Relaxed structures: Fe4CoPt5

In Fe4CoPt5, every Pt atom was replaced by Mn, Ni or Pd. Each began in the structure of Fe4CoPt5, and the atoms and the lattice relaxed within its symmetry.

Fe4CoNi5 (P4/mmm), held on the lattice of Fe4CoPt5, spin-polarized, relaxed in PBEsol:
{"group": "P4/mmm", "cell": {"a": 2.676, "c": 18.625}, "sites": [["Co", "1a", 0, 0, 0], ["Fe", "2g", 0, 0, 0.1995], ["Fe", "2g", 0, 0, 0.3996], ["Ni", "1d", 0.5, 0.5, 0.5], ["Ni", "2h", 0.5, 0.5, 0.0967], ["Ni", "2h", 0.5, 0.5, 0.2992]]}
